Relaxed structures: CSi5

Biaxial strain was applied to CSi5 in the (010) plane. Positive strain is tensile. The atoms and the rest of the lattice relaxed, so that the only stress is the imposed one.

CSi5 (C222), relaxed in MS0 (VASP):
{"group": "C222", "cell": {"a": 5.067, "b": 15.167, "c": 5.12}, "sites": [["C", "4h", 0, 0.3278, 0.5], ["Si", "2b", 0, 0.5, 0], ["Si", "2d", 0, 0, 0.5], ["Si", "4g", 0, 0.1728, 0], ["Si", "4k", 0.25, 0.25, 0.302], ["Si", "8l", 0.2193, 0.4053, 0.7301]]}

CSi5 (C222), +1.5% biaxial strain in the (010) plane, relaxed in r2SCAN (VASP):
{"group": "C222", "cell": {"a": 5.136, "b": 14.98, "c": 5.193}, "sites": [["C", "4h", 0, 0.3274, 0.5], ["Si", "2b", 0, 0.5, 0], ["Si", "2d", 0, 0, 0.5], ["Si", "4g", 0, 0.173, 0], ["Si", "4k", 0.25, 0.25, 0.3018], ["Si", "8l", 0.2189, 0.405, 0.7297]]}

CSi5 (C222), +1.5% biaxial strain in the (010) plane, relaxed in PBEsol (VASP):
{"group": "C222", "cell": {"a": 5.128, "b": 14.91, "c": 5.19}, "sites": [["C", "4h", 0, 0.3271, 0.5], ["Si", "2b", 0, 0.5, 0], ["Si", "2d", 0, 0, 0.5], ["Si", "4g", 0, 0.1737, 0], ["Si", "4k", 0.25, 0.25, 0.3045], ["Si", "8l", 0.2174, 0.4043, 0.7288]]}

CSi5 (C222), +1.5% biaxial strain in the (010) plane, relaxed in MS0 (VASP):
{"group": "C222", "cell": {"a": 5.142, "b": 15.008, "c": 5.197}, "sites": [["C", "4h", 0, 0.3277, 0.5], ["Si", "2b", 0, 0.5, 0], ["Si", "2d", 0, 0, 0.5], ["Si", "4g", 0, 0.173, 0], ["Si", "4k", 0.25, 0.25, 0.3013], ["Si", "8l", 0.2196, 0.4053, 0.7304]]}

CSi5 (C222), +3% biaxial strain in the (010) plane, relaxed in r2SCAN (VASP):
{"group": "C222", "cell": {"a": 5.212, "b": 14.806, "c": 5.27}, "sites": [["C", "4h", 0, 0.3273, 0.5], ["Si", "2b", 0, 0.5, 0], ["Si", "2d", 0, 0, 0.5], ["Si", "4g", 0, 0.1733, 0], ["Si", "4k", 0.25, 0.25, 0.3014], ["Si", "8l", 0.2191, 0.4049, 0.73]]}

CSi5 (C222), +3% biaxial strain in the (010) plane, relaxed in PBEsol (VASP):
{"group": "C222", "cell": {"a": 5.203, "b": 14.684, "c": 5.266}, "sites": [["C", "4h", 0, 0.327, 0.5], ["Si", "2b", 0, 0.5, 0], ["Si", "2d", 0, 0, 0.5], ["Si", "4g", 0, 0.1743, 0], ["Si", "4k", 0.25, 0.25, 0.3045], ["Si", "8l", 0.2177, 0.4041, 0.7291]]}

CSi5 (C222), +3% biaxial strain in the (010) plane, relaxed in MS0 (VASP):
{"group": "C222", "cell": {"a": 5.218, "b": 14.842, "c": 5.274}, "sites": [["C", "4h", 0, 0.3276, 0.5], ["Si", "2b", 0, 0.5, 0], ["Si", "2d", 0, 0, 0.5], ["Si", "4g", 0, 0.1733, 0], ["Si", "4k", 0.25, 0.25, 0.3008], ["Si", "8l", 0.22, 0.4052, 0.7308]]}

CSi5 (C222), +4.5% biaxial strain in the (010) plane, relaxed in r2SCAN (VASP):
{"group": "C222", "cell": {"a": 5.288, "b": 14.62, "c": 5.347}, "sites": [["C", "4h", 0, 0.3271, 0.5], ["Si", "2b", 0, 0.5, 0], ["Si", "2d", 0, 0, 0.5], ["Si", "4g", 0, 0.1738, 0], ["Si", "4k", 0.25, 0.25, 0.3012], ["Si", "8l", 0.2193, 0.4048, 0.7303]]}

CSi5 (C222), +4.5% biaxial strain in the (010) plane, relaxed in PBEsol (VASP):
{"group": "C222", "cell": {"a": 5.279, "b": 14.444, "c": 5.343}, "sites": [["C", "4h", 0, 0.3267, 0.5], ["Si", "2b", 0, 0.5, 0], ["Si", "2d", 0, 0, 0.5], ["Si", "4g", 0, 0.175, 0], ["Si", "4k", 0.25, 0.25, 0.3045], ["Si", "8l", 0.2176, 0.4037, 0.7294]]}

CSi5 (C222), +4.5% biaxial strain in the (010) plane, relaxed in MS0 (VASP):
{"group": "C222", "cell": {"a": 5.294, "b": 14.671, "c": 5.351}, "sites": [["C", "4h", 0, 0.3275, 0.5], ["Si", "2b", 0, 0.5, 0], ["Si", "2d", 0, 0, 0.5], ["Si", "4g", 0, 0.1737, 0], ["Si", "4k", 0.25, 0.25, 0.3005], ["Si", "8l", 0.2202, 0.4051, 0.7312]]}

CSi5 (C222), +4.5% biaxial strain in the (010) plane, other dimensions held, relaxed in r2SCAN (VASP):
{"group": "C222", "cell": {"a": 5.288, "b": 15.149, "c": 5.347}, "sites": [["C", "4h", 0, 0.3275, 0.5], ["Si", "2b", 0, 0.5, 0], ["Si", "2d", 0, 0, 0.5], ["Si", "4g", 0, 0.173, 0], ["Si", "4k", 0.25, 0.25, 0.3], ["Si", "8l", 0.2198, 0.4053, 0.7308]]}

CSi5 (C222), +4.5% biaxial strain in the (010) plane, other dimensions held, relaxed in PBEsol (VASP):
{"group": "C222", "cell": {"a": 5.279, "b": 15.111, "c": 5.343}, "sites": [["C", "4h", 0, 0.3272, 0.5], ["Si", "2b", 0, 0.5, 0], ["Si", "2d", 0, 0, 0.5], ["Si", "4g", 0, 0.1737, 0], ["Si", "4k", 0.25, 0.25, 0.3027], ["Si", "8l", 0.2181, 0.4045, 0.7299]]}

CSi5 (C222), +4.5% biaxial strain in the (010) plane, other dimensions held, relaxed in MS0 (VASP):
{"group": "C222", "cell": {"a": 5.294, "b": 15.17, "c": 5.351}, "sites": [["C", "4h", 0, 0.3278, 0.5], ["Si", "2b", 0, 0.5, 0], ["Si", "2d", 0, 0, 0.5], ["Si", "4g", 0, 0.1729, 0], ["Si", "4k", 0.25, 0.25, 0.2992], ["Si", "8l", 0.2207, 0.4056, 0.7315]]}
